Relaxed structures from a DFT study of Ru on Zr's site in ZrO2 (P42/nmc)

They can include metastable forms and reference structures, such as a clean host or a free molecule. Learned potentials proposed many of the starting structures, and made any amorphous part.

A periodic cell (O40RuZr19, charge -2), relaxed in r2SCAN:
60
Lattice="3.6008 7.2017 -5.2272 3.6008 7.2017 5.2272 7.2017 -3.6008 -5.2272" pbc="T T T"
O 9.926 2.739 -8.121
O 8.119 4.493 -7.562
Zr 10.049 4.507 -6.598
Zr 6.357 4.506 -6.491
O 6.323 2.673 -5.536
O 9.885 2.725 -5.535
O 9.918 6.288 -5.53
O 6.326 6.351 -5.53
O 13.54 9.868 -5.506
O 4.609 4.524 -4.972
O 8.157 0.89 -4.935
O 8.05 4.508 -4.935
O 8.14 8.1 -4.933
O 11.586 8.143 -4.926
Zr 4.454 2.74 -3.958
Zr 8.145 -0.906 -3.911
Zr 8.105 2.699 -3.93
Zr 4.531 6.313 -3.91
Zr 8.062 6.303 -3.909
Zr 11.69 6.336 -3.945
Zr 8.074 9.888 -3.911
Zr 11.704 9.9 -3.89
O 6.297 5.986 -3.003
O 6.308 10.213 -3.002
O 6.334 -0.958 -2.904
O 2.671 2.662 -2.9
O 6.271 2.718 -2.94
O 9.939 2.681 -2.939
O 9.873 6.358 -2.905
O 9.88 9.858 -2.894
O 4.413 4.434 -2.359
O 8.196 11.766 -2.361
O 4.518 0.894 -2.333
O 8.059 0.985 -2.318
O 8.152 4.417 -2.32
O 4.658 8.089 -2.291
O 7.949 8.107 -2.291
O 11.69 8.11 -2.335
Zr 2.703 0.899 -1.37
Zr 6.263 4.474 -1.407
Zr 9.759 8.093 -1.371
Zr 6.346 11.727 -1.406
Zr 6.299 0.923 -1.273
Zr 2.65 4.496 -1.266
Zr 9.91 4.474 -1.273
Ru 6.303 8.099 -0.829
O 2.68 2.649 -0.304
O 6.272 2.732 -0.279
O 6.335 6.09 -0.26
O 9.891 6.312 -0.302
O 6.277 10.109 -0.261
O 0.864 0.9 0.294
O 4.397 4.475 0.255
O 8.225 4.454 0.301
O 4.466 8.101 0.304
O 8.139 8.098 0.305
Zr 4.554 6.259 1.269
Zr 8.117 6.259 1.282
O 6.335 6.338 2.327
O 4.489 8.108 2.895

A periodic cell (O40RuZr19, charge -2, atomic moments summing to 1.9 μB), relaxed in r2SCAN:
60
Lattice="3.6008 7.2017 -5.2272 3.6008 7.2017 5.2272 7.2017 -3.6008 -5.2272" pbc="T T T"
O 9.881 2.624 -8.128
O 8.117 4.502 -7.564
Zr 9.983 4.517 -6.598
Zr 6.343 4.509 -6.478
O 6.408 2.7 -5.532
O 9.891 2.729 -5.539
O 6.356 6.345 -5.515
O 9.948 6.292 -5.534
O 13.561 9.859 -5.516
O 8.165 0.884 -4.924
O 4.62 4.505 -4.945
O 8.085 4.527 -4.92
O 8.18 8.108 -4.903
O 11.649 8.117 -4.937
Zr 8.098 -0.959 -3.951
Zr 4.461 2.715 -3.911
Zr 8.089 2.69 -3.929
Zr 4.483 6.326 -3.932
Zr 8.028 6.314 -3.887
Zr 11.667 6.309 -3.946
Zr 8.051 9.894 -3.891
Zr 11.668 9.886 -3.899
O 6.264 10.137 -2.962
O 6.31 -0.845 -2.894
O 2.652 2.661 -2.888
O 6.288 2.741 -2.904
O 9.932 2.697 -2.931
O 6.251 6.069 -2.948
O 9.863 6.336 -2.909
O 9.875 9.862 -2.88
O 4.434 8.089 -2.536
O 4.492 0.95 -2.294
O 8.078 1.02 -2.293
O 4.427 4.416 -2.32
O 8.121 4.465 -2.309
O 7.974 8.108 -2.29
O 11.664 8.072 -2.327
O 8.166 11.738 -2.334
Zr 2.661 0.906 -1.36
Zr 6.253 4.504 -1.358
Zr 6.326 11.677 -1.362
Zr 6.292 0.924 -1.285
Zr 2.632 4.504 -1.277
Zr 9.904 4.457 -1.31
Zr 9.781 8.095 -1.323
Ru 6.244 8.096 -1.048
O 2.715 2.659 -0.288
O 6.315 2.74 -0.259
O 9.959 6.268 -0.311
O 6.384 6.173 -0.204
O 6.357 10.014 -0.209
O 0.918 0.876 0.168
O 4.482 8.092 0.212
O 4.446 4.494 0.273
O 8.239 4.461 0.31
O 8.35 8.102 0.378
Zr 4.535 6.287 1.275
Zr 8.111 6.285 1.288
O 6.322 6.348 2.345
O 4.478 8.106 2.81

A periodic cell (O40RuZr19), relaxed in r2SCAN:
60
Lattice="3.6008 7.2017 -5.2272 3.6008 7.2017 5.2272 7.2017 -3.6008 -5.2272" pbc="T T T"
O 9.942 2.778 -8.111
O 8.111 4.477 -7.557
Zr 9.997 4.49 -6.566
Zr 6.35 4.491 -6.514
O 6.271 2.694 -5.488
O 9.932 2.696 -5.488
O 6.286 6.292 -5.468
O 9.943 6.282 -5.497
O 13.477 9.922 -5.496
O 8.098 0.9 -4.955
O 8.102 8.081 -4.964
O 4.419 4.495 -4.938
O 8.092 4.494 -4.938
O 11.782 8.073 -4.948
Zr 8.146 -0.901 -3.912
Zr 4.501 2.694 -3.929
Zr 8.111 2.691 -3.903
Zr 4.537 6.305 -3.905
Zr 8.082 6.291 -3.896
Zr 11.71 6.28 -3.935
Zr 8.1 9.88 -3.906
Zr 11.721 9.889 -3.918
O 6.337 -0.99 -2.892
O 9.92 2.642 -2.88
O 2.701 2.654 -2.884
O 6.3 2.755 -2.881
O 9.894 6.383 -2.894
O 9.897 9.831 -2.88
O 6.321 10.069 -2.896
O 6.309 6.204 -2.831
O 4.544 0.885 -2.369
O 8.075 0.922 -2.333
O 4.473 4.488 -2.326
O 8.144 4.486 -2.33
O 4.655 8.119 -2.344
O 7.983 8.119 -2.339
O 11.729 8.126 -2.341
O 8.163 11.729 -2.32
Zr 2.713 0.892 -1.329
Zr 6.314 0.886 -1.285
Zr 2.687 4.502 -1.293
Zr 6.305 4.493 -1.318
Zr 9.915 4.494 -1.284
Zr 9.851 8.102 -1.333
Zr 6.323 11.684 -1.325
Ru 6.317 8.067 -1.184
O 2.722 2.697 -0.27
O 6.343 2.661 -0.265
O 9.881 6.3 -0.273
O 6.311 9.81 -0.27
O 6.313 6.351 -0.236
O 4.557 8.08 0.204
O 8.067 8.088 0.206
O 0.913 0.903 0.26
O 4.586 4.493 0.283
O 8.039 4.505 0.287
Zr 4.529 6.279 1.316
Zr 8.124 6.295 1.303
O 6.328 6.336 2.365
O 4.483 8.105 2.857

A periodic cell (O40RuZr19, atomic moments summing to 1.9 μB), relaxed in r2SCAN:
60
Lattice="3.6008 7.2017 -5.2272 3.6008 7.2017 5.2272 7.2017 -3.6008 -5.2272" pbc="T T T"
O 9.946 2.776 -8.093
O 8.12 4.489 -7.566
Zr 10.022 4.48 -6.559
Zr 6.35 4.488 -6.512
O 6.306 6.312 -5.552
O 6.257 2.691 -5.479
O 9.965 2.698 -5.48
O 9.969 6.257 -5.458
O 13.488 9.928 -5.478
O 8.107 0.913 -4.969
O 4.462 4.514 -4.983
O 8.111 4.474 -4.968
O 8.126 8.069 -4.908
O 11.746 8.091 -4.94
Zr 8.167 -0.871 -3.914
Zr 8.115 2.692 -3.899
Zr 4.509 2.752 -3.918
Zr 4.524 6.303 -3.931
Zr 8.059 6.253 -3.915
Zr 11.65 6.322 -3.883
Zr 8.104 9.882 -3.927
Zr 11.716 9.894 -3.91
O 2.685 2.619 -2.953
O 6.291 5.95 -3.019
O 6.334 10.25 -3.026
O 9.932 2.632 -2.893
O 6.299 2.762 -2.892
O 9.851 6.413 -2.851
O 9.885 9.817 -2.863
O 6.374 -1.016 -2.85
O 4.426 4.413 -2.352
O 8.203 11.781 -2.352
O 4.574 0.875 -2.315
O 8.051 0.956 -2.333
O 8.178 4.443 -2.336
O 11.71 8.106 -2.339
O 4.738 8.09 -2.232
O 7.89 8.118 -2.227
Zr 2.715 0.894 -1.382
Zr 6.294 4.445 -1.383
Zr 6.336 11.748 -1.386
Zr 2.679 4.498 -1.284
Zr 9.813 8.111 -1.329
Zr 6.327 0.871 -1.238
Zr 9.902 4.518 -1.238
Ru 6.313 8.098 -0.94
O 6.298 6.261 -0.398
O 6.325 9.931 -0.404
O 2.713 2.676 -0.327
O 6.337 2.661 -0.249
O 9.857 6.332 -0.23
O 4.556 4.472 0.244
O 0.892 0.917 0.318
O 8.075 4.498 0.286
O 4.607 8.096 0.309
O 8.011 8.094 0.313
Zr 4.519 6.233 1.305
Zr 8.177 6.265 1.343
O 6.34 6.376 2.278
O 4.453 8.128 2.913

A periodic cell (O40RuZr19, charge +2, atomic moments summing to 1.8 μB), relaxed in r2SCAN:
60
Lattice="3.6008 7.2017 -5.2272 3.6008 7.2017 5.2272 7.2017 -3.6008 -5.2272" pbc="T T T"
O 9.978 2.847 -8.077
O 10.002 6.094 -8.048
O 8.066 4.456 -7.601
Zr 6.299 4.463 -6.547
Zr 9.898 4.474 -6.508
O 6.283 6.26 -5.557
O 13.454 9.951 -5.465
O 6.259 2.72 -5.445
O 9.948 2.676 -5.443
O 9.931 6.281 -5.423
O 8.031 0.924 -5.026
O 4.358 4.459 -5.039
O 8.175 4.472 -5.026
O 11.813 8.059 -4.976
O 8.049 8.091 -4.893
Zr 8.155 -0.848 -3.956
Zr 4.512 6.226 -3.988
Zr 8.049 6.239 -3.956
Zr 8.095 9.967 -3.987
Zr 4.503 2.708 -3.894
Zr 8.103 2.697 -3.901
Zr 11.607 6.326 -3.853
Zr 11.707 9.899 -3.93
O 2.673 2.574 -2.955
O 6.281 5.946 -3.014
O 6.324 10.269 -3.025
O 9.907 2.599 -2.856
O 6.3 2.802 -2.858
O 9.834 9.755 -2.851
O 9.804 6.508 -2.821
O 8.016 0.943 -2.382
O 4.421 4.423 -2.404
O 8.191 4.461 -2.385
O 11.745 8.144 -2.375
O 8.186 11.78 -2.404
O 4.597 0.868 -2.323
O 4.872 8.119 -2.217
O 7.737 8.106 -2.217
Zr 2.704 0.899 -1.357
Zr 6.305 4.437 -1.414
Zr 6.301 11.764 -1.413
Zr 2.709 4.533 -1.319
Zr 9.913 8.125 -1.28
Zr 6.331 0.869 -1.226
Zr 9.875 4.527 -1.228
Ru 6.304 8.099 -1.051
O 6.279 6.406 -0.354
O 6.334 9.792 -0.36
O 2.726 2.736 -0.334
O 6.356 2.649 -0.238
O 9.882 6.316 -0.196
O 4.646 4.538 0.189
O 0.959 0.903 0.334
O 7.996 4.538 0.25
O 4.566 8.12 0.284
O 8.042 8.078 0.284
Zr 4.504 6.288 1.334
Zr 8.2 6.272 1.372
O 6.333 6.422 2.277
O 4.41 8.135 2.906

A periodic cell (O40RuZr19, charge +4), relaxed in r2SCAN:
60
Lattice="3.6008 7.2017 -5.2272 3.6008 7.2017 5.2272 7.2017 -3.6008 -5.2272" pbc="T T T"
O 9.987 2.888 -8.068
O 10.03 6.063 -7.975
O 7.993 4.45 -7.641
Zr 9.74 4.447 -6.557
Zr 6.216 4.44 -6.512
O 6.264 6.267 -5.558
O 13.414 9.974 -5.464
O 6.117 2.641 -5.431
O 10.082 2.755 -5.431
O 9.972 6.166 -5.339
O 8.121 0.985 -5.084
O 8.084 4.41 -5.085
O 4.359 4.481 -5.076
O 11.813 8.021 -5.007
O 8.098 8.06 -4.835
Zr 8.165 -0.791 -3.965
Zr 4.51 6.238 -4.007
Zr 8.042 6.187 -3.971
Zr 11.704 9.903 -3.99
Zr 8.098 9.968 -4.007
Zr 4.507 2.748 -3.868
Zr 8.107 2.698 -3.853
Zr 11.6 6.341 -3.771
O 6.282 5.96 -3.019
O 6.325 10.246 -3.019
O 2.689 2.572 -2.936
O 9.901 2.588 -2.851
O 6.307 2.814 -2.853
O 9.823 9.718 -2.839
O 9.776 6.542 -2.749
O 7.992 0.935 -2.416
O 4.436 4.438 -2.446
O 8.215 4.468 -2.419
O 11.819 8.157 -2.416
O 8.172 11.767 -2.444
O 4.627 0.825 -2.26
O 4.978 8.135 -2.108
O 7.63 8.086 -2.1
Zr 2.702 0.9 -1.36
Zr 6.33 4.408 -1.434
Zr 6.278 11.797 -1.435
Zr 2.791 4.559 -1.283
Zr 10.073 8.155 -1.332
Zr 6.354 0.789 -1.162
Zr 9.853 4.613 -1.164
Ru 6.3 8.103 -0.919
O 6.202 6.383 -0.433
O 6.388 9.824 -0.426
O 2.743 2.732 -0.329
O 6.394 2.631 -0.238
O 9.832 6.438 -0.11
O 4.642 4.52 0.15
O 7.989 4.585 0.219
O 0.905 0.943 0.391
O 4.847 8.149 0.463
O 7.742 8.052 0.467
Zr 4.497 6.252 1.356
Zr 8.208 6.261 1.459
O 6.314 6.43 2.286
O 4.378 8.182 2.969

A periodic cell (O40RuZr19, charge +4, atomic moments summing to 1.9 μB), relaxed in r2SCAN:
60
Lattice="3.6008 7.2017 -5.2272 3.6008 7.2017 5.2272 7.2017 -3.6008 -5.2272" pbc="T T T"
O 9.9 2.752 -8.08
O 8.07 4.484 -7.638
Zr 6.277 4.462 -6.64
Zr 9.812 4.51 -6.526
O 6.088 6.193 -5.622
O 13.484 10.017 -5.464
O 10.041 2.735 -5.425
O 6.331 2.834 -5.378
O 9.938 6.318 -5.37
O 8.195 4.514 -5.057
O 8.075 0.972 -4.998
O 11.914 8.057 -4.995
O 8.004 8.075 -4.916
Zr 4.415 6.214 -4.061
Zr 8.135 -0.845 -3.963
Zr 8.233 6.257 -3.968
Zr 8.111 2.743 -3.923
Zr 8.076 9.896 -3.932
Zr 11.685 9.927 -3.909
Zr 4.606 2.667 -3.815
Zr 11.689 6.451 -3.717
O 6.336 6.515 -3.148
O 2.765 2.739 -2.851
O 6.369 -0.995 -2.772
O 6.361 2.734 -2.753
O 9.9 2.693 -2.808
O 6.277 9.797 -2.759
O 9.864 9.822 -2.806
O 9.867 6.481 -2.737
O 8.073 11.726 -2.464
O 8.091 0.897 -2.417
O 4.612 4.62 -2.437
O 8.118 4.588 -2.424
O 4.546 7.967 -2.356
O 4.549 0.87 -2.283
O 11.76 8.14 -2.341
O 7.995 8.173 -2.243
Ru 6.261 7.839 -1.739
Zr 2.811 4.565 -1.356
Zr 6.26 11.873 -1.374
Zr 6.347 0.827 -1.282
Zr 2.671 0.909 -1.265
Zr 6.369 4.337 -1.271
Zr 9.906 4.61 -1.283
Zr 9.945 8.182 -1.161
O 6.257 6.457 -0.588
O 6.369 2.588 -0.174
O 2.73 2.79 -0.217
O 9.949 6.317 -0.158
O 5.705 8.962 -0.197
O 4.673 4.499 0.199
O 7.972 4.582 0.228
O 7.722 11.496 0.182
O 0.96 0.933 0.275
O 4.53 8.206 0.281
O 8.326 8.149 0.357
Zr 4.487 6.224 1.347
Zr 8.213 6.362 1.361
O 6.315 6.374 2.197
O 4.465 8.196 2.877

A periodic cell (O40RuZr19, charge -4), relaxed in r2SCAN:
60
Lattice="3.6008 7.2017 -5.2272 3.6008 7.2017 5.2272 7.2017 -3.6008 -5.2272" pbc="T T T"
O 9.897 2.203 -8.374
O 8.26 4.448 -7.681
Zr 6.359 4.506 -6.498
Zr 9.888 4.732 -6.405
O 9.623 2.752 -5.768
O 6.556 2.663 -5.656
O 13.734 9.822 -5.651
O 6.26 6.316 -5.469
O 9.736 6.535 -5.351
O 11.685 8.202 -5.089
O 8.089 0.796 -4.963
O 8.089 4.616 -4.979
O 4.795 4.385 -4.877
O 7.847 8.133 -4.842
Zr 8.133 2.701 -4.063
Zr 4.53 6.271 -4.014
Zr 11.681 6.381 -4.041
Zr 8.08 9.917 -3.944
Zr 11.668 9.886 -3.853
Zr 8.087 -0.985 -3.801
Zr 8.073 6.393 -3.781
Zr 4.421 2.662 -3.748
O 9.939 2.855 -3.104
O 6.365 2.689 -2.962
O 9.872 10.22 -2.976
O 6.245 6.117 -2.872
O 6.244 -0.713 -2.796
O 2.546 2.691 -2.765
O 9.962 6.101 -2.848
O 6.329 9.932 -2.812
O 4.141 7.867 -2.579
O 8.193 1.083 -2.451
O 8.319 8.101 -2.433
O 11.514 8.122 -2.425
O 8.094 4.483 -2.349
O 8.111 11.854 -2.275
O 4.504 1.162 -2.16
O 4.483 4.286 -2.211
Zr 6.422 0.992 -1.411
Zr 9.951 4.398 -1.43
Zr 2.601 4.505 -1.328
Zr 6.303 4.567 -1.325
Ru 5.349 8.92 -1.292
Zr 6.289 11.581 -1.306
Zr 2.712 0.952 -1.203
Zr 9.836 7.984 -1.18
O 6.153 2.72 -0.281
O 2.686 2.738 -0.194
O 9.888 6.154 -0.219
O 6.351 6.15 -0.051
O 6.472 10.008 0
O 0.972 0.915 0.227
O 8.199 4.348 0.17
O 4.288 4.585 0.344
O 4.326 8.078 0.305
O 8.374 8.072 0.473
Zr 8.129 6.157 1.194
Zr 4.704 6.288 1.414
O 6.496 6.282 2.468
O 4.596 7.912 2.895

A periodic cell (O40RuZr19, charge -3, atomic moments summing to 1 μB), relaxed in r2SCAN:
60
Lattice="3.6008 7.2017 -5.2272 3.6008 7.2017 5.2272 7.2017 -3.6008 -5.2272" pbc="T T T"
O 9.894 2.593 -8.154
O 8.171 4.523 -7.58
Zr 9.995 4.514 -6.63
Zr 6.379 4.5 -6.471
O 6.462 2.639 -5.589
O 9.741 2.757 -5.592
O 9.82 6.304 -5.584
O 6.326 6.366 -5.476
O 13.547 9.825 -5.527
O 8.123 8.143 -5.056
O 4.672 4.48 -4.964
O 8.219 0.856 -4.901
O 7.987 4.54 -4.902
O 11.485 8.122 -4.918
Zr 8.105 2.699 -3.955
Zr 8.132 -0.993 -3.948
Zr 4.385 2.719 -3.897
Zr 4.537 6.308 -3.908
Zr 11.719 6.306 -3.921
Zr 8.077 6.388 -3.947
Zr 8.07 9.893 -3.909
Zr 11.702 9.898 -3.932
O 6.244 2.708 -2.954
O 9.964 2.693 -2.955
O 6.328 -0.778 -2.933
O 6.318 6.077 -2.942
O 9.882 6.175 -2.933
O 9.913 10.008 -2.924
O 6.289 10.125 -2.942
O 2.646 2.792 -2.765
O 4.438 8.082 -2.535
O 8.172 8.118 -2.538
O 4.46 0.935 -2.406
O 11.638 8.08 -2.351
O 8.089 1.063 -2.289
O 8.12 4.34 -2.29
O 4.445 4.463 -2.346
O 8.164 11.742 -2.346
Zr 6.266 4.491 -1.427
Zr 9.813 8.084 -1.404
Zr 6.342 11.713 -1.427
Zr 2.704 0.898 -1.338
Zr 6.288 0.938 -1.327
Zr 9.921 4.46 -1.329
Zr 2.627 4.5 -1.245
O 9.986 6.296 -0.355
O 6.266 2.776 -0.299
O 2.683 2.634 -0.248
Ru 6.3 8.102 -0.209
O 6.367 6.069 -0.132
O 6.243 10.134 -0.133
O 0.883 0.856 0.171
O 4.308 8.083 0.24
O 8.29 8.113 0.241
O 4.335 4.52 0.263
O 8.324 4.474 0.309
Zr 4.623 6.278 1.332
Zr 8.094 6.285 1.307
O 6.363 6.209 2.462
O 4.549 8.066 2.821

A periodic cell (O40RuZr19, charge -1, atomic moments summing to 1 μB), relaxed in r2SCAN:
60
Lattice="3.6008 7.2017 -5.2272 3.6008 7.2017 5.2272 7.2017 -3.6008 -5.2272" pbc="T T T"
O 9.927 2.749 -8.102
O 8.116 4.496 -7.547
Zr 10.036 4.502 -6.588
Zr 6.347 4.495 -6.486
O 6.285 2.666 -5.498
O 9.923 2.734 -5.498
O 6.306 6.341 -5.527
O 9.942 6.266 -5.5
O 13.516 9.886 -5.488
O 4.547 4.515 -4.963
O 8.163 0.905 -4.931
O 8.043 4.494 -4.93
O 8.144 8.086 -4.945
O 11.649 8.12 -4.921
Zr 8.152 -0.892 -3.91
Zr 4.48 2.736 -3.928
Zr 8.105 2.7 -3.897
Zr 4.522 6.317 -3.921
Zr 8.055 6.289 -3.907
Zr 11.678 6.321 -3.922
Zr 8.085 9.885 -3.92
Zr 11.704 9.9 -3.893
O 6.287 6.008 -2.98
O 6.318 10.193 -2.982
O 6.344 -0.97 -2.886
O 2.676 2.641 -2.91
O 6.282 2.733 -2.9
O 9.926 2.668 -2.899
O 9.863 6.369 -2.887
O 9.88 9.85 -2.875
O 4.541 0.887 -2.345
O 8.063 0.962 -2.307
O 4.423 4.435 -2.339
O 8.146 4.441 -2.308
O 4.668 8.095 -2.322
O 7.939 8.106 -2.321
O 11.694 8.106 -2.32
O 8.186 11.767 -2.339
Zr 2.703 0.899 -1.38
Zr 6.268 4.487 -1.367
Zr 9.775 8.1 -1.361
Zr 6.34 11.715 -1.368
Zr 6.308 0.907 -1.255
Zr 2.661 4.508 -1.258
Zr 9.901 4.491 -1.256
Ru 6.304 8.099 -0.996
O 2.702 2.659 -0.302
O 6.295 2.713 -0.26
O 6.317 6.201 -0.277
O 9.869 6.335 -0.272
O 6.294 9.999 -0.279
O 0.861 0.914 0.283
O 4.459 4.484 0.264
O 8.162 4.478 0.306
O 4.57 8.097 0.27
O 8.036 8.104 0.271
Zr 4.527 6.262 1.3
Zr 8.13 6.278 1.304
O 6.33 6.357 2.318
O 4.467 8.114 2.883

A periodic cell (O40RuZr19, charge +1, atomic moments summing to 2.8 μB), relaxed in r2SCAN:
60
Lattice="3.6008 7.2017 -5.2272 3.6008 7.2017 5.2272 7.2017 -3.6008 -5.2272" pbc="T T T"
O 9.947 2.805 -8.1
O 8.093 4.487 -7.583
Zr 9.947 4.474 -6.571
Zr 6.308 4.486 -6.518
O 6.313 6.305 -5.561
O 6.201 2.683 -5.483
O 10.017 2.707 -5.484
O 13.475 9.938 -5.486
O 9.987 6.231 -5.442
O 8.084 0.937 -5.012
O 4.455 4.528 -5.019
O 8.133 4.451 -5.012
O 11.757 8.085 -4.957
O 8.123 8.065 -4.887
Zr 8.166 -0.839 -3.937
Zr 8.11 2.694 -3.89
Zr 4.5 2.769 -3.931
Zr 8.055 6.227 -3.938
Zr 4.521 6.292 -3.947
Zr 11.64 6.339 -3.858
Zr 8.096 9.901 -3.948
Zr 11.71 9.897 -3.938
O 2.69 2.615 -2.95
O 6.292 5.931 -3.041
O 6.326 10.261 -3.039
O 9.925 2.624 -2.896
O 6.295 2.768 -2.897
O 9.872 9.787 -2.871
O 6.391 -1.058 -2.84
O 9.829 6.451 -2.842
O 8.036 0.95 -2.361
O 4.425 4.421 -2.389
O 8.186 4.445 -2.364
O 11.727 8.108 -2.356
O 8.195 11.774 -2.391
O 4.587 0.846 -2.305
O 4.801 8.088 -2.183
O 7.818 8.106 -2.179
Zr 2.71 0.896 -1.39
Zr 6.299 4.435 -1.406
Zr 6.322 11.76 -1.405
Zr 2.71 4.504 -1.292
Zr 9.874 8.118 -1.344
Zr 6.333 0.856 -1.224
Zr 9.888 4.535 -1.225
Ru 6.309 8.098 -0.941
O 6.253 6.262 -0.426
O 6.362 9.932 -0.423
O 2.706 2.686 -0.332
O 6.346 2.655 -0.258
O 9.832 6.361 -0.214
O 4.56 4.463 0.208
O 0.893 0.926 0.341
O 8.058 4.508 0.269
O 4.729 8.113 0.356
O 7.884 8.081 0.359
Zr 4.518 6.221 1.294
Zr 8.181 6.253 1.37
O 6.328 6.381 2.275
O 4.432 8.152 2.924

A periodic cell (O40RuZr19, charge +3, atomic moments summing to 0.9 μB), relaxed in r2SCAN:
60
Lattice="3.6008 7.2017 -5.2272 3.6008 7.2017 5.2272 7.2017 -3.6008 -5.2272" pbc="T T T"
O 9.994 2.849 -8.066
O 10.04 6.077 -8.005
O 8.06 4.447 -7.622
Zr 6.284 4.444 -6.565
Zr 9.858 4.465 -6.488
O 6.271 6.242 -5.574
O 13.428 9.964 -5.457
O 6.25 2.718 -5.426
O 9.957 2.677 -5.425
O 9.912 6.269 -5.384
O 8.047 0.933 -5.053
O 8.16 4.461 -5.054
O 11.833 8.023 -4.996
O 8.037 8.098 -4.871
Zr 8.173 -0.835 -3.978
Zr 4.502 6.192 -4.022
Zr 8.034 6.228 -3.981
Zr 8.104 10.005 -4.021
Zr 4.516 2.689 -3.87
Zr 8.103 2.696 -3.906
Zr 11.705 9.9 -3.945
Zr 11.571 6.325 -3.807
O 2.669 2.559 -2.969
O 6.269 5.952 -3.024
O 6.338 10.255 -3.028
O 9.901 2.611 -2.843
O 6.306 2.787 -2.845
O 9.767 6.524 -2.779
O 9.816 9.751 -2.839
O 8.017 0.94 -2.408
O 4.426 4.411 -2.434
O 8.191 4.461 -2.412
O 11.75 8.153 -2.395
O 8.182 11.792 -2.433
O 4.615 0.854 -2.3
O 4.907 8.118 -2.171
O 7.703 8.099 -2.169
Zr 2.704 0.899 -1.354
Zr 6.313 4.411 -1.443
Zr 6.294 11.789 -1.441
Zr 2.722 4.552 -1.337
Zr 9.952 8.134 -1.261
Zr 6.355 0.843 -1.21
Zr 9.851 4.555 -1.212
Ru 6.304 8.1 -1.035
O 6.261 6.441 -0.415
O 6.347 9.76 -0.413
O 2.74 2.755 -0.347
O 6.382 2.636 -0.229
O 9.899 6.329 -0.156
O 4.684 4.573 0.153
O 7.974 4.577 0.231
O 7.923 11.626 0.153
O 4.577 8.135 0.313
O 8.027 8.063 0.314
O 0.972 0.899 0.356
Zr 4.489 6.307 1.357
Zr 8.238 6.273 1.421
O 6.337 6.44 2.258
O 4.392 8.148 2.928

A periodic cell (O40RuZr19, charge +4, atomic moments summing to 1.8 μB), relaxed in r2SCAN:
60
Lattice="3.6008 7.2017 -5.2272 3.6008 7.2017 5.2272 7.2017 -3.6008 -5.2272" pbc="T T T"
O 9.863 2.836 -8.017
O 10.008 6.061 -8.013
O 8.019 4.439 -7.611
Zr 6.233 4.358 -6.657
Zr 9.875 4.451 -6.475
O 6.279 6.233 -5.641
O 9.976 2.643 -5.407
O 6.3 2.743 -5.409
O 9.959 6.323 -5.39
O 13.43 9.978 -5.449
O 8.006 0.924 -5.012
O 8.278 4.479 -5.036
O 8.03 8.101 -4.972
O 11.863 8.057 -4.991
O 6.296 6.082 -4.169
Zr 8.132 -0.86 -3.972
Zr 4.587 2.698 -3.953
Zr 4.234 6.272 -4.045
Zr 8.363 6.289 -3.981
Zr 8.01 9.948 -3.985
Zr 8.1 2.715 -3.928
Zr 11.766 6.314 -3.882
Zr 11.623 9.87 -3.897
O 2.799 2.701 -2.868
O 6.284 10.023 -2.878
O 9.867 2.726 -2.804
O 6.32 2.787 -2.79
O 9.985 6.462 -2.759
O 9.751 9.731 -2.793
O 8.093 11.75 -2.464
O 4.599 0.848 -2.378
O 8.044 0.921 -2.42
O 4.599 4.718 -2.439
O 8.067 4.716 -2.399
O 11.776 8.178 -2.363
O 4.872 7.819 -2.298
O 7.731 7.815 -2.291
Zr 2.737 1.008 -1.371
Zr 2.803 4.578 -1.37
Zr 6.268 11.737 -1.393
Zr 6.336 0.862 -1.292
Zr 6.337 4.349 -1.261
Zr 9.892 4.558 -1.296
Ru 6.293 8.082 -1.161
Zr 9.963 8.086 -1.231
O 6.29 6.41 -0.414
O 2.718 2.79 -0.277
O 6.313 9.739 -0.314
O 6.362 2.598 -0.188
O 9.867 6.291 -0.167
O 7.894 11.64 0.146
O 0.942 0.919 0.246
O 4.651 4.506 0.192
O 4.535 8.124 0.224
O 8.097 8.1 0.239
O 7.964 4.517 0.256
Zr 4.482 6.319 1.334
Zr 8.178 6.264 1.372
O 6.311 6.372 2.319
O 4.485 8.159 2.852

A periodic cell (O40RuZr19, charge +4), relaxed in r2SCAN:
60
Lattice="3.6008 7.2017 -5.2272 3.6008 7.2017 5.2272 7.2017 -3.6008 -5.2272" pbc="T T T"
O 9.862 2.821 -8.017
O 10.019 6.065 -8.004
O 8.03 4.434 -7.608
Zr 6.243 4.358 -6.66
Zr 9.903 4.447 -6.475
O 6.269 6.234 -5.644
O 9.97 2.634 -5.402
O 6.298 2.743 -5.409
O 9.961 6.32 -5.382
O 13.423 9.983 -5.448
O 8.007 0.923 -5.017
O 8.277 4.483 -5.025
O 11.874 8.043 -4.993
O 8.035 8.101 -4.982
O 6.292 6.083 -4.17
Zr 8.14 -0.857 -3.982
Zr 4.234 6.283 -4.045
Zr 8.359 6.298 -3.973
Zr 8.009 9.95 -3.994
Zr 4.605 2.7 -3.931
Zr 8.107 2.711 -3.946
Zr 11.752 6.304 -3.872
Zr 11.624 9.866 -3.891
O 2.796 2.696 -2.887
O 6.287 10.025 -2.907
O 9.863 2.734 -2.8
O 6.329 2.786 -2.788
O 9.987 6.448 -2.754
O 9.75 9.741 -2.797
O 8.095 11.752 -2.459
O 4.609 0.852 -2.373
O 8.046 0.919 -2.421
O 4.6 4.715 -2.441
O 8.063 4.73 -2.388
O 11.762 8.177 -2.367
O 4.821 7.821 -2.27
O 7.791 7.832 -2.263
Zr 2.742 1.009 -1.378
Zr 2.79 4.578 -1.378
Zr 6.266 11.751 -1.402
Zr 6.347 0.851 -1.286
Zr 6.339 4.336 -1.266
Zr 9.892 4.569 -1.291
Zr 9.926 8.083 -1.24
Ru 6.297 8.075 -1.135
O 6.292 6.419 -0.464
O 6.282 9.726 -0.385
O 2.727 2.791 -0.297
O 6.375 2.59 -0.186
O 9.857 6.295 -0.157
O 7.875 11.624 0.15
O 0.933 0.925 0.236
O 4.668 4.517 0.191
O 4.521 8.111 0.241
O 7.949 4.532 0.262
O 8.095 8.106 0.26
Zr 4.469 6.319 1.354
Zr 8.197 6.268 1.394
O 6.315 6.372 2.313
O 4.486 8.152 2.858
